Zr5TiIr2 (P-4m2)

Zr5TiIr2 was built from Ti3Ir (Pm-3n) by replacing 83.3% of the Ti by Zr in an ordered pattern.

We optimised the atoms and lattice with plane-wave r2SCAN in our DFT code, keeping the symmetry. We then ran the hybrid HSE06 (our DFT code) on the result. For comparison we relaxed it with PBEsol (our DFT code) and the machine-learned potential PET-OMat-S.

Computing times, on virtual CPUs of a shared AMD EPYC server
Method | k-points | One run
r2SCAN (our DFT code) | 8×8×8 | 2.2 min on 1 CPU
r2SCAN (GPAW) | 8×8×8 | not given
PBEsol (our DFT code) | 8×8×8 | 81 s on 1 CPU
HSE06 (our DFT code) | 7×7×7 | 2.4 min on 8 CPUs
PET-OMat-S | n/a | under 1 s on 1 CPU
PBEsol+DMFT (w2dynamics) | 8×6×6 | not given
One run is the wall time to compute the 8-atom cell from scratch, at fixed geometry with those k-points, plus any analysis of its bands, orbitals and charges, which differs between methods. DMFT's k-points and times are for primitive cells, which can have fewer atoms, and one run covers its bands and all the iterations of its loop.

HSE06 tends to make a metal's bands too wide and its moments too large, so a GGA is often nearer to measurement. The density of states is a broadened average over interpolated bands, and can be 20% or more from the value at the Fermi level itself.

The crystal is tetragonal (P-4m2). Its primitive cell in extended XYZ format, in Å:
8
Lattice="5.401 0 0 0 5.401 0 0 0 5.2297" pbc="T T T"
Zr 1.333 0 2.6
Zr 4.068 0 2.6
Zr 2.701 4.034 0.015
Zr 2.701 1.367 0.015
Zr 0 2.701 3.922
Ti 0 2.701 1.307
Ir 0 0 5.219
Ir 2.701 2.701 2.626

Property | Method and value
Formation energy (eV/atom) | r2SCAN gives −0.476, PBEsol gives −0.459, PET-OMat-S gives −0.466
Volume per atom (Å³) | r2SCAN gives 19.07, PBEsol gives 18.50, PET-OMat-S gives 19.25
Density of states within 0.4 eV of E_F (states/eV per atom) | r2SCAN gives 1.16, HSE06 gives 0.94, PBEsol gives 1.19

It has no band gap in r2SCAN. It has none in HSE06 either. Dynamical mean-field theory (PBEsol+DMFT in w2dynamics; U = 3.7 eV and J = 0.57 eV on Ti d) describes the paramagnet at 600 K. Such results depend on U and J. The paramagnet is a Fermi liquid. It has a mass enhancement of 1.1 and no large unscreened d moment.

At 0 K, PBEsol finds it unstable against strain.